Tetragonal MoNi2Zn from first principles

The starting structure is a calculated one from the Alexandria database (agm001134929).

Method
r2SCAN: meta-GGA DFT (our DFT code), gave the structure
HSE06: hybrid DFT (our DFT code), at the r2SCAN geometry
PBEsol: plane-wave DFT (our DFT code), relaxed for itself
PET-OMat-S: machine-learned potential, relaxed for itself

Computing times, on virtual CPUs of a shared AMD EPYC server
Method | k-points | One run
r2SCAN (our DFT code) | 13×13×5 | 23 s on 1 CPU
r2SCAN (VASP) | 13×13×5 | not given
PBEsol (our DFT code) | 13×13×5 | 19 s on 1 CPU
r2SCAN+rVV10 (our DFT code) | 13×13×5 | 11 s on 1 CPU
HSE06 (our DFT code) | 12×12×5 | 31 s on 4 CPUs
PET-OMat-S | n/a | under 1 s on 1 CPU
One run is the wall time to compute the 4-atom cell from scratch, at fixed geometry with those k-points, plus any analysis of its bands, orbitals and charges, which differs between methods.

The properties listed below are for a state with no moment on Ni. The Fermi velocity is from interpolated bands, which at times puts it 10 to 20% too low. HSE06 tends to make a metal's bands too wide and its moments too large, so a GGA is often nearer to measurement. The density of states is a broadened average over interpolated bands, and can be 20% or more from the value at the Fermi level itself.

Structure
{"space_group": "P4/mmm (No. 123)", "abc_angstrom": [2.631, 2.631, 7.066], "angles": [90, 90, 90], "sites": [["Ni", "2h", 0.5, 0.5, 0.2629], ["Zn", "1b", 0, 0, 0.5], ["Mo", "1a", 0, 0, 0]]}

Properties
Property | r2SCAN | HSE06 | PBEsol | PET-OMat-S
Formation energy (eV/atom) | −0.119 | n/a | −0.163 | −0.145
Volume per atom (Å³) | 12.23 | n/a | 12.10 | 12.58
Bulk modulus (GPa) | n/a | n/a | 210 | 186
Density of states at E_F (states/eV per atom) | 0.70 | 0.50 | 0.72 | n/a
Shear modulus (GPa) | n/a | n/a | 98 | 84
Debye temperature from elasticity (K) | n/a | n/a | 464 | 431
Highest phonon at Γ (cm⁻¹) | n/a | n/a | 270 | 252
Mean Fermi velocity (10⁵ m/s) | 3.6 | 4.9 | 3.5 | n/a

It has no band gap in r2SCAN, and the states at the Fermi level are mainly Ni d and Mo d. It has none in HSE06 either.

Stability
At 0 K, PBEsol finds no imaginary vibration at the zone centre.